Relaxed structures: PtO2

Biaxial strain was applied to PtO2 in the (001) plane. Positive strain is tensile. The atoms and the rest of the lattice relaxed, so that the only stress is the imposed one.

PtO2 (Pnnm), relaxed in PBE (VASP):
{"group": "Pnnm", "cell": {"a": 4.546, "b": 4.595, "c": 3.181}, "sites": [["O", "4g", 0.139, 0.7601, 0.5], ["Pt", "2a", 0, 0, 0]]}

PtO2 (Pnnm), -2.4% biaxial strain in the (001) plane, relaxed in PBE (VASP):
{"group": "Pnnm", "cell": {"a": 4.437, "b": 4.485, "c": 3.232}, "sites": [["O", "4g", 0.1344, 0.7608, 0.5], ["Pt", "2a", 0, 0, 0]]}

PtO2 (Pnnm), -2.4% biaxial strain in the (001) plane, relaxed in r2SCAN (VASP):
{"group": "Pnnm", "cell": {"a": 4.404, "b": 4.438, "c": 3.209}, "sites": [["O", "4g", 0.1355, 0.7618, 0.5], ["Pt", "2a", 0, 0, 0]]}

PtO2 (Pnnm), -1.2% biaxial strain in the (001) plane, relaxed in PBE (VASP):
{"group": "Pnnm", "cell": {"a": 4.492, "b": 4.54, "c": 3.206}, "sites": [["O", "4g", 0.1368, 0.7605, 0.5], ["Pt", "2a", 0, 0, 0]]}

PtO2 (Pnnm), -1.2% biaxial strain in the (001) plane, relaxed in r2SCAN (VASP):
{"group": "Pnnm", "cell": {"a": 4.458, "b": 4.492, "c": 3.183}, "sites": [["O", "4g", 0.1382, 0.7615, 0.5], ["Pt", "2a", 0, 0, 0]]}

PtO2 (Pnnm), +1.2% biaxial strain in the (001) plane, relaxed in PBE (VASP):
{"group": "Pnnm", "cell": {"a": 4.601, "b": 4.65, "c": 3.155}, "sites": [["O", "4g", 0.1411, 0.76, 0.5], ["Pt", "2a", 0, 0, 0]]}

PtO2 (Pnnm), +1.2% biaxial strain in the (001) plane, relaxed in r2SCAN (VASP):
{"group": "Pnnm", "cell": {"a": 4.567, "b": 4.601, "c": 3.132}, "sites": [["O", "4g", 0.1432, 0.7611, 0.5], ["Pt", "2a", 0, 0, 0]]}

PtO2 (Pnnm), +2.4% biaxial strain in the (001) plane, relaxed in PBE (VASP):
{"group": "Pnnm", "cell": {"a": 4.655, "b": 4.705, "c": 3.131}, "sites": [["O", "4g", 0.1432, 0.76, 0.5], ["Pt", "2a", 0, 0, 0]]}

PtO2 (Pnnm), +2.4% biaxial strain in the (001) plane, relaxed in PBEsol (GPAW):
{"group": "Pnnm", "cell": {"a": 4.57, "b": 4.646, "c": 3.094}, "sites": [["O", "4g", 0.1423, 0.7593, 0.5], ["Pt", "2a", 0, 0, 0]]}

PtO2 (Pnnm), +2.4% biaxial strain in the (001) plane, relaxed in r2SCAN (VASP):
{"group": "Pnnm", "cell": {"a": 4.621, "b": 4.656, "c": 3.107}, "sites": [["O", "4g", 0.1456, 0.7611, 0.5], ["Pt", "2a", 0, 0, 0]]}

PtO2 (Pnnm), +2.4% biaxial strain in the (001) plane, other dimensions held, relaxed in PBE (VASP):
{"group": "Pnnm", "cell": {"a": 4.655, "b": 4.705, "c": 3.18}, "sites": [["O", "4g", 0.1446, 0.7638, 0.5], ["Pt", "2a", 0, 0, 0]]}

PtO2 (Pnnm), +2.4% biaxial strain in the (001) plane, other dimensions held, relaxed in r2SCAN (VASP):
{"group": "Pnnm", "cell": {"a": 4.621, "b": 4.656, "c": 3.157}, "sites": [["O", "4g", 0.147, 0.7652, 0.5], ["Pt", "2a", 0, 0, 0]]}
